Relaxed structures from a DFT study of C on O's site in LiNbO3 (R3c)

They can include metastable forms and reference structures, such as a clean host or a free molecule. Learned potentials proposed many of the starting structures, and made any amorphous part.

A periodic cell (CLi16Nb16O47, charge -2), relaxed in r2SCAN:
80
Lattice="-5.1376 -8.8986 0 -10.2753 0 0 -5.1376 -2.9662 -9.2559" pbc="T T T"
Li -15.411 -11.853 -9.245
Li -12.869 -7.423 -9.245
Li -15.41 -3.011 -9.205
Nb -17.962 -10.376 -8.552
Nb -15.402 -5.967 -8.591
Nb -12.838 -10.381 -8.549
Nb -10.27 -5.937 -8.536
O -14.695 -4.442 -7.752
O -14.519 -10.569 -7.666
O -9.362 -10.569 -7.702
O -17.278 -8.839 -7.662
O -12.151 -8.838 -7.671
O -14.406 -7.319 -7.679
O -9.293 -7.31 -7.656
O -11.952 -6.105 -7.669
O -6.819 -6.125 -7.701
O -9.579 -4.402 -7.655
O -11.844 -2.853 -7.668
O -6.724 -2.884 -7.728
Li -10.251 -8.928 -6.972
Li -15.391 -8.889 -6.937
Li -7.663 -4.47 -6.932
Li -12.892 -4.439 -6.927
Nb -12.831 -7.414 -6.22
Nb -7.697 -7.397 -6.232
Nb -10.281 -2.968 -6.223
Nb -5.17 -2.919 -6.224
C -11.013 -10.28 -5.383
O -13.856 -8.774 -5.351
O -13.552 -5.884 -5.359
O -8.391 -5.854 -5.377
O -6.167 -4.369 -5.358
O -11.246 -4.346 -5.352
O -13.679 -3.169 -5.36
O -16.108 -10.323 -5.349
O -8.634 -8.73 -5.306
O -16.288 -7.576 -5.347
O -11.172 -7.495 -5.344
O -8.621 -3.128 -5.332
Li -10.241 -5.952 -4.568
Li -5.139 -5.908 -4.645
Li -2.604 -1.497 -4.612
Li -7.806 -1.469 -4.541
Nb -10.366 -9.055 -4.046
Nb -15.422 -8.885 -3.914
Nb -12.862 -4.409 -3.943
Nb -7.67 -4.436 -3.93
O -9.61 -7.269 -3.063
O -9.365 -4.599 -3.066
O -11.99 -9.052 -2.963
O -6.811 -9.056 -3.029
O -14.72 -7.355 -3.029
O -11.892 -5.785 -3.034
O -6.717 -5.822 -3.024
O -4.259 -4.621 -3.039
O -12.141 -2.903 -3.037
O -7.015 -2.911 -3.011
O -9.298 -1.359 -3.04
O -4.107 -1.374 -2.999
Li -12.827 -7.4 -2.299
Li -7.77 -7.417 -2.341
Li -10.27 -3.005 -2.27
Li -5.127 -2.951 -2.319
Nb -10.239 -6.012 -1.696
Nb -5.139 -5.931 -1.605
Nb -7.69 -1.453 -1.6
Nb -2.592 -1.482 -1.612
O -10.915 -4.389 -0.78
O -8.676 -2.856 -0.758
O -13.55 -8.84 -0.708
O -8.4 -8.84 -0.717
O -11.279 -7.299 -0.722
O -6.11 -7.299 -0.72
O -13.737 -6.097 -0.721
O -8.585 -6.129 -0.719
O -5.826 -4.397 -0.715
O -3.56 -2.86 -0.71
O -11.175 -1.663 -0.748
O -6.021 -1.659 -0.698
Li -12.773 -4.448 -0.017

A periodic cell (CLi16Nb16O47), relaxed in r2SCAN:
80
Lattice="-5.1376 -8.8986 0 -10.2753 0 0 -5.1376 -2.9662 -9.2559" pbc="T T T"
Li -15.438 -11.852 -9.238
Li -10.242 -11.812 -9.199
Li -17.945 -7.409 -9.191
Nb -17.926 -10.361 -8.572
Nb -12.897 -10.421 -8.611
Nb -10.251 -5.898 -8.512
Nb -15.435 -5.831 -8.513
O -12.282 -8.764 -7.917
O -9.362 -10.545 -7.758
O -14.549 -10.551 -7.682
O -6.727 -2.85 -7.723
O -11.852 -2.842 -7.665
O -17.304 -8.818 -7.635
O -14.494 -7.32 -7.614
O -9.271 -7.289 -7.629
O -6.803 -6.08 -7.648
O -14.752 -4.355 -7.602
O -9.558 -4.37 -7.643
Li -10.333 -8.886 -7.499
O -11.872 -6.134 -7.539
Li -15.485 -8.93 -6.897
Li -12.874 -4.396 -6.885
Li -7.655 -4.429 -6.873
Nb -12.995 -7.478 -6.377
Nb -7.727 -7.424 -6.178
Nb -10.277 -2.944 -6.219
Nb -5.215 -2.689 -6.224
O -11.261 -8.466 -5.652
C -11.028 -9.844 -5.608
O -13.888 -8.82 -5.356
O -8.386 -5.832 -5.352
O -11.275 -4.316 -5.357
O -16.118 -10.305 -5.349
O -16.291 -7.557 -5.323
O -13.435 -5.96 -5.34
O -6.188 -4.192 -5.305
O -13.768 -3.116 -5.313
O -8.644 -3.1 -5.302
O -8.582 -8.725 -5.17
Li -5.14 -5.851 -4.666
Li -12.811 -1.497 -4.619
Li -10.175 -5.76 -4.487
Li -7.815 -1.5 -4.499
Nb -12.874 -4.386 -3.954
Nb -15.419 -8.875 -3.907
Nb -7.639 -4.422 -3.932
Nb -10.228 -9.008 -3.781
O -9.67 -7.277 -3.173
O -11.869 -5.777 -3.061
O -4.258 -4.637 -3.067
O -11.944 -9.069 -2.971
O -6.821 -9.088 -3.019
O -14.705 -7.358 -3.026
O -6.708 -5.805 -3.023
O -9.375 -4.591 -3.045
O -12.127 -2.908 -3.005
O -7.023 -2.88 -2.987
O -4.144 -1.498 -2.96
O -9.285 -1.345 -3.002
Li -7.768 -7.376 -2.366
Li -12.819 -7.398 -2.322
Li -10.244 -2.974 -2.313
Li -5.161 -3.036 -2.242
Nb -10.313 -5.875 -1.657
Nb -5.116 -5.944 -1.615
Nb -7.718 -1.481 -1.56
Nb -2.526 -1.51 -1.583
O -8.424 -8.851 -0.766
O -8.623 -6.18 -0.843
O -13.53 -8.832 -0.718
O -11.278 -7.279 -0.741
O -6.102 -7.289 -0.72
O -13.725 -6.078 -0.715
O -10.945 -4.362 -0.713
O -5.77 -4.385 -0.713
O -8.67 -2.859 -0.656
O -3.506 -2.843 -0.662
O -6.031 -1.67 -0.664
O -11.123 -1.63 -0.693
Li -7.694 -4.542 -0.174

A periodic cell (CLi16Nb16O47, charge +2), relaxed in r2SCAN:
80
Lattice="-5.1376 -8.8986 0 -10.2753 0 0 -5.1376 -2.9662 -9.2559" pbc="T T T"
Li -10.277 -11.803 -9.098
Nb -17.998 -10.375 -8.506
Nb -12.843 -10.379 -8.531
Nb -15.384 -5.933 -8.522
Nb -10.286 -5.885 -8.538
O -14.526 -10.559 -7.678
O -12.153 -8.842 -7.662
O -14.412 -7.352 -7.683
O -9.258 -7.258 -7.697
O -11.945 -6.102 -7.659
O -6.784 -6.126 -7.656
O -9.562 -4.376 -7.671
O -11.838 -2.837 -7.686
O -9.375 -10.536 -7.578
O -17.28 -8.829 -7.633
O -14.695 -4.447 -7.614
O -6.689 -2.778 -7.588
Li -10.267 -8.816 -7.114
Li -7.643 -4.427 -7.009
Li -15.419 -8.949 -6.935
Li -12.817 -4.421 -6.914
Nb -7.709 -7.478 -6.273
Nb -12.941 -7.414 -6.283
Nb -10.266 -2.96 -6.242
Nb -5.108 -3.013 -6.134
O -6.188 -4.464 -5.467
O -16.097 -10.318 -5.361
O -8.771 -8.799 -5.373
O -11.179 -7.654 -5.416
O -11.237 -4.328 -5.36
O -13.619 -3.171 -5.408
O -8.589 -3.121 -5.353
O -13.887 -8.762 -5.34
O -16.36 -7.606 -5.306
O -13.509 -5.898 -5.335
O -8.446 -5.904 -5.332
Li -17.983 -10.388 -4.678
Li -13.02 -10.352 -4.596
Li -15.401 -5.947 -4.593
Li -10.333 -5.86 -4.639
C -5.642 -2.237 -4.224
Nb -7.728 -4.578 -4.078
Nb -10.372 -8.693 -3.985
Nb -15.464 -8.914 -3.908
Nb -12.83 -4.419 -3.925
O -6.644 -2.764 -3.413
O -4.621 -1.656 -3.439
O -6.926 -9.136 -3.079
O -11.777 -5.779 -3.078
O -9.255 -1.376 -3.061
O -12 -8.982 -3.042
O -14.777 -7.396 -3.013
O -9.553 -7.35 -2.995
O -6.701 -5.766 -3.028
O -4.203 -4.678 -3.028
O -9.296 -4.574 -3.014
O -12.191 -2.871 -3.011
Li -12.85 -7.307 -2.295
Li -10.208 -2.992 -2.339
Li -7.708 -7.412 -2.25
Li -5.048 -3.109 -2.103
Nb -5.147 -5.95 -1.586
Nb -10.273 -5.888 -1.571
Nb -7.716 -1.387 -1.591
Nb -2.448 -1.476 -1.543
O -8.399 -8.853 -0.753
O -8.665 -2.815 -0.769
O -3.571 -2.804 -0.775
O -6.033 -1.655 -0.755
O -13.55 -8.832 -0.672
O -6.14 -7.314 -0.718
O -11.284 -7.244 -0.719
O -13.749 -6.126 -0.696
O -8.592 -6.103 -0.717
O -5.805 -4.38 -0.734
O -10.962 -4.329 -0.746
O -11.121 -1.584 -0.642
Li -7.681 -4.446 -0.056
Li -10.274 -8.851 -0.009
Li -2.586 -4.425 -0.035

A periodic cell (CLi16Nb16O47, charge +4), relaxed in r2SCAN:
80
Lattice="-5.1376 -8.8986 0 -10.2753 0 0 -5.1376 -2.9662 -9.2559" pbc="T T T"
Li -12.79 -7.441 -9.199
Li -10.195 -3.018 -9.226
Nb -17.716 -10.329 -8.694
Nb -15.343 -5.993 -8.633
Nb -12.898 -10.38 -8.494
Nb -10.32 -5.859 -8.547
Li -10.365 -8.696 -8.176
O -17.271 -8.81 -7.668
O -12.207 -8.804 -7.673
O -9.241 -7.245 -7.705
O -14.68 -4.344 -7.727
O -9.62 -4.342 -7.66
O -14.548 -10.562 -7.616
O -14.462 -7.256 -7.597
O -11.937 -6.138 -7.609
O -6.786 -5.953 -7.573
O -11.902 -2.835 -7.618
O -9.291 -10.309 -7.445
O -6.685 -2.714 -7.431
Li -12.782 -4.489 -6.897
Li -7.811 -4.304 -6.921
Li -15.409 -8.91 -6.847
Nb -7.632 -7.212 -6.433
Nb -5.11 -3.284 -6.301
C -9.557 -10.035 -6.207
Nb -12.828 -7.467 -6.178
Nb -10.334 -2.986 -6.192
O -8.95 -9.088 -5.575
O -16.129 -10.352 -5.296
O -13.87 -8.802 -5.33
O -16.401 -7.654 -5.346
O -11.172 -7.704 -5.255
O -8.446 -5.971 -5.273
O -13.516 -5.923 -5.306
O -11.3 -4.355 -5.319
O -6.14 -4.42 -5.252
O -13.753 -3.214 -5.318
O -8.63 -3.217 -5.328
Li -10.319 -5.936 -4.7
Li -15.388 -6.035 -4.583
Li -12.804 -1.644 -4.467
Li -7.999 -1.542 -4.505
Nb -15.501 -8.9 -3.918
Nb -12.859 -4.497 -3.875
Nb -7.73 -4.463 -3.884
Nb -10.278 -8.777 -3.775
O -14.785 -7.356 -3.052
O -7.063 -2.904 -3.05
O -4.184 -1.36 -3.093
O -11.967 -9.103 -3.022
O -6.882 -9.087 -3.028
O -9.518 -7.341 -2.951
O -11.855 -5.85 -2.971
O -6.788 -5.823 -2.951
O -4.263 -4.652 -2.995
O -9.438 -4.596 -2.978
O -12.197 -2.929 -3.009
O -9.305 -1.325 -2.994
Li -12.92 -7.413 -2.41
Li -10.335 -2.875 -2.415
Li -5.14 -2.958 -2.322
Li -7.684 -7.446 -2.201
Nb -5.18 -5.96 -1.646
Nb -10.231 -5.809 -1.616
Nb -7.74 -1.458 -1.592
Nb -2.587 -1.494 -1.583
O -13.526 -8.849 -0.655
O -8.352 -8.832 -0.661
O -11.18 -7.335 -0.726
O -8.636 -6.094 -0.659
O -8.708 -2.883 -0.695
O -3.616 -2.827 -0.74
O -11.185 -1.678 -0.719
O -6.059 -1.678 -0.718
O -6.114 -7.281 -0.612
O -13.797 -6.183 -0.65
O -5.79 -4.475 -0.606
O -11.045 -4.402 -0.62
Li -15.432 -8.931 -0.165
Li -2.721 -4.452 -0.155

A periodic cell (CLi16Nb16O47, charge -1, atomic moments summing to 0.6 μB), relaxed in r2SCAN:
80
Lattice="-5.1376 -8.8986 0 -10.2753 0 0 -5.1376 -2.9662 -9.2559" pbc="T T T"
Li -12.853 -7.419 -9.246
Li -15.407 -2.996 -9.226
Li -10.277 -2.959 -9.236
Nb -15.403 -5.976 -8.582
Nb -17.967 -10.375 -8.549
Nb -12.834 -10.391 -8.548
Nb -10.268 -5.934 -8.541
O -14.512 -10.566 -7.666
O -9.368 -10.565 -7.704
O -17.281 -8.835 -7.66
O -14.401 -7.324 -7.682
O -9.276 -7.297 -7.66
O -11.948 -6.12 -7.668
O -6.807 -6.11 -7.701
O -14.703 -4.416 -7.748
O -9.585 -4.399 -7.657
O -6.722 -2.896 -7.721
O -11.846 -2.849 -7.666
O -12.13 -8.869 -7.646
Li -10.203 -8.906 -6.997
Li -15.397 -8.898 -6.929
Li -7.684 -4.472 -6.922
Li -12.868 -4.449 -6.94
Nb -5.146 -2.994 -6.27
Nb -12.835 -7.422 -6.224
Nb -7.695 -7.403 -6.225
Nb -10.279 -2.968 -6.227
O -16.109 -10.324 -5.351
C -11.011 -10.256 -5.418
O -16.277 -7.573 -5.353
O -13.542 -5.884 -5.357
O -8.385 -5.851 -5.372
O -11.26 -4.339 -5.35
O -13.727 -3.164 -5.362
O -13.846 -8.78 -5.35
O -8.629 -8.719 -5.29
O -11.171 -7.55 -5.344
O -6.143 -4.371 -5.35
O -8.619 -3.136 -5.335
Li -10.243 -5.949 -4.59
Li -5.135 -5.921 -4.625
Li -2.602 -1.491 -4.627
Li -7.81 -1.482 -4.528
Nb -10.338 -8.971 -3.943
Nb -15.427 -8.886 -3.921
Nb -12.856 -4.436 -3.932
Nb -7.681 -4.437 -3.928
O -9.608 -7.277 -3.085
O -9.368 -4.599 -3.052
O -6.827 -9.066 -3.041
O -11.982 -9.022 -2.952
O -14.729 -7.36 -3.029
O -11.883 -5.794 -3.028
O -6.724 -5.814 -3.021
O -4.256 -4.627 -3.039
O -12.165 -2.899 -3.049
O -7.008 -2.893 -3.036
O -9.293 -1.352 -3.038
O -4.163 -1.388 -3.043
Li -12.846 -7.392 -2.283
Li -7.753 -7.416 -2.344
Li -10.276 -2.994 -2.283
Li -5.141 -2.975 -2.299
Nb -10.242 -5.981 -1.663
Nb -5.14 -5.934 -1.606
Nb -7.697 -1.462 -1.598
Nb -2.571 -1.48 -1.61
O -10.932 -4.387 -0.773
O -13.543 -8.844 -0.708
O -8.411 -8.843 -0.739
O -11.266 -7.288 -0.722
O -6.118 -7.302 -0.721
O -13.736 -6.1 -0.722
O -8.588 -6.122 -0.718
O -5.825 -4.398 -0.715
O -8.687 -2.854 -0.749
O -3.563 -2.85 -0.727
O -11.175 -1.662 -0.748
O -6.03 -1.66 -0.701
Li -12.796 -4.444 -0.012

A periodic cell (CLi16Nb16O47, charge +1, atomic moments summing to 0.7 μB), relaxed in r2SCAN:
80
Lattice="-5.1376 -8.8986 0 -10.2753 0 0 -5.1376 -2.9662 -9.2559" pbc="T T T"
Li -12.826 -7.445 -9.197
Li -10.26 -2.981 -9.221
Nb -17.889 -10.398 -8.621
Nb -12.899 -10.377 -8.537
Nb -15.387 -5.952 -8.549
Nb -10.306 -5.9 -8.541
O -9.343 -10.636 -7.888
O -14.555 -10.558 -7.651
O -17.279 -8.833 -7.718
O -12.195 -8.816 -7.664
O -9.313 -7.318 -7.689
O -14.694 -4.394 -7.661
O -9.576 -4.396 -7.656
O -11.836 -2.877 -7.682
Li -10.282 -8.955 -7.634
O -14.467 -7.288 -7.612
O -11.951 -6.135 -7.625
O -6.84 -6.108 -7.606
O -6.714 -2.738 -7.554
Li -15.434 -8.918 -6.898
Li -12.822 -4.482 -6.896
Li -7.692 -4.363 -6.899
Nb -7.724 -7.364 -6.353
Nb -5.017 -2.945 -6.336
Nb -12.831 -7.447 -6.179
Nb -10.312 -2.991 -6.215
C -9.9 -9.883 -5.53
O -8.867 -9.024 -5.544
O -13.632 -3.224 -5.369
O -16.131 -10.359 -5.328
O -13.887 -8.804 -5.337
O -16.425 -7.67 -5.338
O -13.554 -5.913 -5.324
O -8.387 -5.906 -5.346
O -11.245 -4.376 -5.338
O -6.127 -4.169 -5.309
O -8.618 -3.145 -5.349
O -11.221 -7.61 -5.231
Li -10.26 -5.941 -4.59
Li -5.167 -5.91 -4.625
Li -12.782 -1.613 -4.514
Li -7.963 -1.504 -4.487
Nb -15.468 -8.906 -3.904
Nb -12.861 -4.467 -3.918
Nb -7.689 -4.43 -3.937
Nb -10.36 -8.84 -3.724
O -12.087 -9.094 -3.053
O -9.492 -7.266 -3.058
O -6.713 -5.798 -3.058
O -6.872 -9.099 -3.034
O -14.777 -7.368 -3.048
O -11.842 -5.819 -3.026
O -9.373 -4.586 -3.026
O -4.261 -4.627 -3.042
O -12.198 -2.91 -3.008
O -7.038 -2.869 -3.04
O -9.346 -1.386 -3.009
O -4.21 -1.341 -2.925
Li -12.903 -7.4 -2.314
Li -7.687 -7.4 -2.303
Li -10.326 -2.977 -2.326
Li -5.148 -2.983 -2.283
Nb -10.249 -5.898 -1.635
Nb -5.154 -5.926 -1.623
Nb -7.743 -1.522 -1.586
Nb -2.579 -1.492 -1.565
O -13.51 -8.847 -0.783
O -11.237 -7.323 -0.786
O -13.744 -6.116 -0.761
O -8.386 -8.836 -0.675
O -6.142 -7.266 -0.702
O -8.608 -6.089 -0.696
O -10.961 -4.371 -0.707
O -5.828 -4.397 -0.707
O -8.71 -2.883 -0.67
O -3.571 -2.857 -0.697
O -6.057 -1.671 -0.699
O -11.183 -1.645 -0.673
Li -15.375 -8.853 -0.07
Li -12.866 -4.473 -0.082

A periodic cell (CLi16Nb16O47, charge +3, atomic moments summing to 0.7 μB), relaxed in r2SCAN:
80
Lattice="-5.1376 -8.8986 0 -10.2753 0 0 -5.1376 -2.9662 -9.2559" pbc="T T T"
Li -10.277 -11.79 -9.143
Nb -17.991 -10.385 -8.507
Nb -12.845 -10.365 -8.532
Nb -15.394 -5.958 -8.533
Nb -10.281 -5.887 -8.527
O -14.518 -10.564 -7.669
O -14.414 -7.355 -7.674
O -9.246 -7.262 -7.693
O -9.563 -4.375 -7.662
O -11.833 -2.84 -7.679
O -9.376 -10.556 -7.581
O -12.144 -8.85 -7.634
O -17.279 -8.84 -7.623
O -11.941 -6.114 -7.649
O -6.772 -6.13 -7.639
O -14.67 -4.454 -7.628
O -6.677 -2.78 -7.588
Li -10.257 -8.819 -7.156
Li -7.659 -4.426 -7.029
Li -15.411 -8.961 -6.917
Li -12.786 -4.435 -6.911
Nb -7.704 -7.5 -6.276
Nb -12.946 -7.408 -6.277
Nb -5.097 -3.101 -6.226
Nb -10.261 -2.962 -6.237
O -6.171 -4.488 -5.481
O -16.084 -10.318 -5.355
O -8.782 -8.821 -5.364
O -11.174 -7.63 -5.377
O -11.257 -4.312 -5.353
O -13.659 -3.181 -5.394
O -13.885 -8.755 -5.333
O -16.368 -7.613 -5.295
O -13.506 -5.898 -5.324
O -8.466 -5.93 -5.328
O -8.579 -3.141 -5.346
Li -12.832 -1.507 -4.694
Li -13.082 -10.358 -4.609
Li -15.396 -5.966 -4.571
Li -10.358 -5.837 -4.648
C -5.666 -2.29 -4.19
Nb -7.756 -4.621 -4.088
Nb -10.337 -8.633 -3.978
Nb -15.463 -8.913 -3.895
Nb -12.833 -4.421 -3.91
O -4.686 -1.672 -3.464
O -6.619 -2.812 -3.415
O -6.923 -9.136 -3.069
O -11.967 -9.009 -3.056
O -11.773 -5.777 -3.064
O -9.236 -1.376 -3.062
O -14.774 -7.395 -3.009
O -9.531 -7.327 -2.985
O -6.698 -5.763 -3.029
O -4.21 -4.67 -3.019
O -9.302 -4.581 -3.01
O -12.213 -2.858 -3.009
Li -10.201 -2.983 -2.354
Li -12.848 -7.319 -2.306
Li -7.677 -7.411 -2.229
Li -5.032 -3.103 -2.06
Nb -10.279 -5.88 -1.553
Nb -5.136 -5.944 -1.582
Nb -7.716 -1.383 -1.578
Nb -2.436 -1.471 -1.526
O -8.396 -8.847 -0.752
O -8.662 -2.817 -0.77
O -3.564 -2.795 -0.762
O -6.033 -1.663 -0.751
O -13.549 -8.829 -0.67
O -6.148 -7.303 -0.719
O -11.277 -7.246 -0.713
O -13.745 -6.132 -0.687
O -8.598 -6.092 -0.698
O -5.794 -4.379 -0.721
O -10.974 -4.317 -0.737
O -11.107 -1.577 -0.628
Li -7.666 -4.432 -0.065
Li -10.265 -8.861 -0.001
Li -2.607 -4.426 -0.038

A periodic cell (CLi16Nb16O47, charge +2), relaxed in r2SCAN:
80
Lattice="-5.1376 -8.8986 0 -10.2753 0 0 -5.1376 -2.9662 -9.2559" pbc="T T T"
Li -12.796 -7.401 -9.221
Li -7.752 -7.377 -9.23
Nb -15.44 -6 -8.586
Nb -10.276 -5.901 -8.561
Nb -18.068 -10.352 -8.532
Nb -12.849 -10.317 -8.412
O -14.616 -10.506 -7.734
O -12.091 -8.683 -7.733
O -9.256 -7.245 -7.659
O -11.926 -6.066 -7.651
O -14.676 -4.412 -7.696
O -9.603 -4.356 -7.68
O -9.464 -10.565 -7.606
O -17.337 -8.878 -7.595
O -14.421 -7.269 -7.634
O -6.791 -6.17 -7.631
O -6.848 -3.131 -7.618
O -11.885 -2.84 -7.614
Li -10.26 -8.797 -7.024
Li -7.847 -4.685 -6.966
Li -15.422 -8.866 -6.89
Li -12.795 -4.506 -6.925
Nb -10.37 -2.907 -6.353
C -7.184 -2.345 -6.449
Nb -5.061 -3.213 -6.321
Nb -12.817 -7.412 -6.24
Nb -7.729 -7.438 -6.201
O -8.24 -2.945 -5.706
O -8.784 -8.825 -5.356
O -13.421 -5.826 -5.362
O -8.385 -5.835 -5.36
O -16.032 -10.314 -5.327
O -13.85 -8.708 -5.326
O -11.143 -7.724 -5.334
O -16.342 -7.596 -5.309
O -6.026 -4.446 -5.278
O -11.163 -4.257 -5.31
O -13.759 -3.099 -5.28
Li -15.292 -5.992 -4.57
Li -10.26 -5.828 -4.602
Li -2.577 -1.493 -4.564
Li -12.945 -10.233 -4.468
Nb -15.429 -8.868 -3.881
Nb -7.633 -4.487 -3.887
Nb -12.814 -4.425 -3.874
Nb -10.166 -8.734 -3.807
O -11.899 -9.092 -3.099
O -9.337 -4.574 -3.067
O -7.001 -2.872 -3.098
O -4.158 -1.336 -3.051
O -6.824 -9.051 -3.017
O -14.735 -7.333 -2.996
O -11.788 -5.805 -3.045
O -4.2 -4.652 -2.999
O -12.147 -2.874 -3.023
O -9.261 -1.333 -3.036
O -9.469 -7.279 -2.938
O -6.731 -5.813 -2.949
Li -10.265 -2.927 -2.36
Li -12.819 -7.405 -2.334
Li -5.097 -2.962 -2.322
Li -7.643 -7.417 -2.111
Nb -7.684 -1.49 -1.597
Nb -2.564 -1.445 -1.564
Nb -10.266 -5.893 -1.543
Nb -5.139 -5.925 -1.549
O -13.494 -8.822 -0.719
O -8.344 -8.8 -0.687
O -11.271 -7.238 -0.69
O -5.809 -4.353 -0.737
O -10.999 -4.333 -0.724
O -8.675 -2.837 -0.722
O -3.557 -2.822 -0.721
O -11.159 -1.638 -0.696
O -6.011 -1.624 -0.73
O -6.113 -7.274 -0.634
O -13.735 -6.093 -0.647
O -8.634 -6.045 -0.619
Li -15.382 -8.913 -0.122
Li -10.232 -8.839 -0.039

A periodic cell (CLi16Nb16O47, charge +1, atomic moments summing to 0.7 μB), relaxed in r2SCAN:
80
Lattice="-5.1376 -8.8986 0 -10.2753 0 0 -5.1376 -2.9662 -9.2559" pbc="T T T"
Li -10.338 -2.99 -9.253
Nb -12.885 -10.611 -8.642
Nb -17.912 -10.362 -8.583
Nb -15.375 -5.992 -8.57
Nb -10.248 -5.916 -8.572
O -9.323 -10.628 -7.756
O -6.736 -3.001 -7.763
O -17.272 -8.84 -7.652
O -14.338 -7.344 -7.694
O -9.208 -7.258 -7.722
O -11.93 -6.287 -7.697
O -6.766 -6.118 -7.664
O -14.691 -4.412 -7.703
O -9.61 -4.393 -7.661
O -11.811 -2.852 -7.699
O -14.492 -10.535 -7.639
Li -9.9 -8.9 -7.141
Li -12.783 -4.445 -6.996
O -11.855 -9.405 -6.909
Li -15.376 -8.904 -6.925
Li -7.724 -4.481 -6.898
Nb -5.096 -3.04 -6.315
Nb -12.854 -7.356 -6.164
Nb -7.676 -7.375 -6.235
Nb -10.294 -2.94 -6.217
C -11.225 -10.08 -5.939
O -8.727 -8.751 -5.423
O -8.384 -5.85 -5.363
O -11.304 -4.318 -5.377
O -16.117 -10.302 -5.342
O -13.892 -8.727 -5.317
O -16.309 -7.558 -5.318
O -11.212 -7.434 -5.265
O -13.576 -5.837 -5.333
O -6.146 -4.313 -5.33
O -13.748 -3.079 -5.311
O -8.629 -3.138 -5.335
Li -7.746 -10.33 -4.684
Li -10.247 -5.875 -4.583
Li -5.168 -5.9 -4.567
Li -7.867 -1.473 -4.53
Nb -10.311 -8.884 -3.999
Nb -15.429 -8.871 -3.905
Nb -12.854 -4.432 -3.926
Nb -7.677 -4.429 -3.925
O -11.977 -9.102 -3.09
O -9.612 -7.322 -3.065
O -7.017 -2.877 -3.058
O -4.186 -1.357 -3.125
O -6.852 -9.041 -3.026
O -14.747 -7.346 -2.996
O -6.715 -5.802 -3.017
O -11.865 -5.75 -3.012
O -9.362 -4.626 -3.03
O -4.25 -4.614 -3.033
O -12.126 -2.882 -3.039
O -9.31 -1.351 -3.042
Li -7.718 -7.393 -2.414
Li -12.821 -7.395 -2.315
Li -10.232 -2.99 -2.31
Li -5.139 -2.953 -2.327
Nb -2.528 -1.546 -1.691
Nb -10.208 -5.943 -1.621
Nb -5.122 -5.911 -1.591
Nb -7.7 -1.449 -1.63
O -13.508 -8.809 -0.777
O -11.248 -7.3 -0.763
O -8.716 -2.817 -0.759
O -3.584 -2.829 -0.77
O -8.436 -8.864 -0.729
O -13.729 -6.075 -0.709
O -10.928 -4.391 -0.728
O -5.828 -4.371 -0.744
O -11.2 -1.669 -0.722
O -6.052 -1.66 -0.703
O -6.13 -7.219 -0.607
O -8.57 -6.087 -0.642
Li -7.708 -4.354 -0.142
Li -12.82 -4.435 -0.005
Li -10.215 -0.006 0

A periodic cell (CLi16Nb16O47, charge +1, atomic moments summing to 0.7 μB), relaxed in r2SCAN:
80
Lattice="-5.1376 -8.8986 0 -10.2753 0 0 -5.1376 -2.9662 -9.2559" pbc="T T T"
Li -10.335 -11.832 -9.171
Nb -10.296 -5.894 -8.565
Nb -18.017 -10.375 -8.535
Nb -12.863 -10.348 -8.538
Nb -15.419 -5.918 -8.547
O -14.534 -10.547 -7.659
O -12.15 -8.814 -7.68
O -14.411 -7.304 -7.691
O -9.282 -7.273 -7.708
O -11.947 -6.095 -7.653
O -6.82 -6.143 -7.652
O -9.599 -4.365 -7.709
O -11.878 -2.843 -7.686
O -9.392 -10.511 -7.592
O -17.269 -8.843 -7.644
O -14.746 -4.441 -7.589
O -6.705 -2.766 -7.608
Li -10.281 -8.784 -7.053
Li -7.667 -4.4 -7.035
Li -15.383 -8.91 -6.941
Li -12.859 -4.442 -6.895
Nb -7.714 -7.512 -6.311
Nb -12.882 -7.402 -6.262
Nb -10.312 -2.964 -6.244
Nb -5.14 -2.971 -6.191
O -13.913 -8.754 -5.392
O -8.789 -8.842 -5.411
O -11.201 -7.749 -5.372
O -6.22 -4.494 -5.444
O -11.267 -4.352 -5.374
O -8.634 -3.183 -5.383
O -16.106 -10.33 -5.337
O -16.382 -7.598 -5.309
O -8.531 -5.98 -5.343
O -13.5 -5.888 -5.333
O -13.674 -3.148 -5.341
Li -13.171 -10.358 -4.691
Li -10.421 -5.987 -4.622
Li -15.387 -5.913 -4.634
Li -2.575 -1.492 -4.586
C -5.995 -2.197 -4.504
Nb -7.763 -4.682 -4.14
Nb -15.434 -8.863 -3.909
Nb -10.255 -8.864 -3.892
Nb -12.832 -4.388 -3.921
O -6.705 -2.725 -3.544
O -11.794 -5.777 -3.073
O -9.232 -1.359 -3.081
O -11.944 -9.008 -2.979
O -6.802 -9.049 -3.008
O -14.722 -7.348 -3.031
O -9.583 -7.334 -3.007
O -6.709 -5.794 -3.035
O -9.298 -4.556 -2.997
O -4.218 -4.628 -3.03
O -12.124 -2.885 -3.007
O -4.077 -1.312 -3.001
Li -12.812 -7.307 -2.341
Li -10.22 -2.959 -2.314
Li -7.711 -7.401 -2.231
Li -4.995 -2.955 -2.235
Nb -10.279 -5.885 -1.603
Nb -5.149 -5.913 -1.599
Nb -2.545 -1.458 -1.578
Nb -7.741 -1.368 -1.61
O -5.836 -4.358 -0.759
O -8.677 -2.807 -0.767
O -6.047 -1.679 -0.787
O -13.584 -8.823 -0.676
O -8.376 -8.823 -0.696
O -6.13 -7.276 -0.717
O -11.296 -7.248 -0.721
O -13.754 -6.102 -0.696
O -8.604 -6.1 -0.718
O -10.976 -4.357 -0.726
O -3.561 -2.829 -0.736
O -11.147 -1.619 -0.675
Li -10.279 -8.863 -0.021
Li -7.722 -4.425 -0.042
Li -2.586 -4.416 -0.045
